InGa4P4Sb (Imm2)

The starting structure is that of GaP (F-43m), with 1/5 of the Ga replaced by In and 1/5 of the P replaced by Sb in one ordered arrangement.

How was it computed?
HSE06: hybrid DFT (VASP), gave the structure
r2SCAN: meta-GGA DFT (VASP), relaxed for itself

Computing times, on virtual CPUs of a shared Intel Xeon server
Method | k-points | One run
HSE06 (VASP) | 3×3×3 | 9.8 min on 16 CPUs
r2SCAN (VASP) | 7×7×7 | 6.1 min on 2 CPUs
MS2 (VASP) | 7×7×7 | 12 min on 2 CPUs
One run is the wall time to compute the 10-atom cell from scratch, at fixed geometry with those k-points, plus any analysis of its bands, orbitals and charges, which differs between methods. Semilocal runs correct the energies, forces and stresses of HSE06 (VASP) for a coarse k-mesh, and a single run's time leaves them out.

Spin-orbit coupling is left out of the properties listed below, though the crystal holds Sb. The formation energy's elemental references include orthorhombic P. The HSE06 k-mesh is coarse, which can put its gap about 0.1 eV off. A review of the runs doubts the band gap from HSE06 (VASP) and LDA (SIESTA), as the cell may not be fully relaxed.

Where are the atoms?
The crystal is orthorhombic (Imm2). Its primitive cell in extended XYZ format, in Å:
10
Lattice="0 -3.9922 0 0 0 5.6529 -10.1165 1.9961 2.8264" pbc="T T T"
P -7.868 -1.996 7.027
P -5.986 0 4.219
P -4.131 -1.996 1.393
P -2.249 0 4.201
Ga -7.828 0 5.707
Ga -6.019 -1.996 2.865
Ga -4.097 0 5.691
Ga -2.288 -1.996 2.88
In 0 0 5.402
Sb 0 -1.996 1.598

What is known of its stability?
At 0 K, PBEsol in the program VASP finds no imaginary vibration at the zone centre.

What does the calculation predict?
Band gap (eV): HSE06 gives 0.89, r2SCAN gives 0.47
Formation energy (eV/atom): HSE06 gives −0.370, r2SCAN gives −0.381
Volume per atom (Å³): HSE06 gives 22.83, r2SCAN gives 22.73

In HSE06 the gap is nearly direct; the conduction edge is mainly Ga s and P s. vdW-DF3-opt1 typically makes a semiconductor's gap 1.2 eV too narrow. VdW-DF3-opt1 in the program Quantum ESPRESSO disagrees on the band gap, giving 0.00 eV. Local-orbital LDA in the program SIESTA disagrees on the band gap, giving 0.04 eV.